Relaxed structures: LaCo2BGe

In LaCo2BGe, every La atom was replaced by Y or Lu. Each began in the structure of LaCo2BGe, and the atoms and the lattice relaxed within its symmetry.

LaCo2BGe (I4mm), relaxed in PBEsol (our DFT code):
{"group": "I4mm", "cell": {"a": 3.705, "c": 10.764}, "sites": [["B", "2a", 0, 0, 0.3461], ["Co", "4b", 0, 0.5, 0.278], ["Ge", "2a", 0, 0, 0.6511], ["La", "2a", 0, 0, 0.0006]]}

LaCo2BGe (I4mm), relaxed in LDA (GPAW):
{"group": "I4mm", "cell": {"a": 3.678, "c": 10.689}, "sites": [["B", "2a", 0, 0, 0.3459], ["Co", "4b", 0, 0.5, 0.2782], ["Ge", "2a", 0, 0, 0.6512], ["La", "2a", 0, 0, 0.0004]]}

YCo2BGe (I4mm), relaxed in LDA (GPAW):
{"group": "I4mm", "cell": {"a": 3.672, "c": 9.446}, "sites": [["B", "2a", 0, 0, 0.3688], ["Co", "4b", 0, 0.5, 0.2763], ["Ge", "2a", 0, 0, 0.6317], ["Y", "2a", 0, 0, 0.0006]]}

LuCo2BGe (I4mm), relaxed in PBEsol (our DFT code):
{"group": "I4mm", "cell": {"a": 3.666, "c": 9.325}, "sites": [["B", "2a", 0, 0, 0.3744], ["Co", "4b", 0, 0.5, 0.2763], ["Ge", "2a", 0, 0, 0.627], ["Lu", "2a", 0, 0, 0.9999]]}

LuCo2BGe (I4mm), relaxed in LDA (GPAW):
{"group": "I4mm", "cell": {"a": 3.635, "c": 9.239}, "sites": [["B", "2a", 0, 0, 0.3748], ["Co", "4b", 0, 0.5, 0.2764], ["Ge", "2a", 0, 0, 0.6265], ["Lu", "2a", 0, 0, 0.9997]]}

LuCo2BGe (I4mm), held on the lattice of LaCo2BGe, relaxed in r2SCAN (our DFT code):
{"group": "I4mm", "cell": {"a": 3.725, "c": 11.001}, "sites": [["B", "2a", 0, 0, 0.3528], ["Co", "4b", 0, 0.5, 0.2828], ["Ge", "2a", 0, 0, 0.6483], ["Lu", "2a", 0, 0, 0.987]]}

LuCo2BGe (I4mm), held on the lattice of LaCo2BGe, relaxed in PBEsol (our DFT code):
{"group": "I4mm", "cell": {"a": 3.705, "c": 10.764}, "sites": [["B", "2a", 0, 0, 0.3567], ["Co", "4b", 0, 0.5, 0.282], ["Ge", "2a", 0, 0, 0.6441], ["Lu", "2a", 0, 0, 0.9889]]}

LuCo2BGe (I4mm), held on the lattice of LaCo2BGe, relaxed in LDA (GPAW):
{"group": "I4mm", "cell": {"a": 3.678, "c": 10.691}, "sites": [["B", "2a", 0, 0, 0.3571], ["Co", "4b", 0, 0.5, 0.2823], ["Ge", "2a", 0, 0, 0.6441], ["Lu", "2a", 0, 0, 0.9881]]}
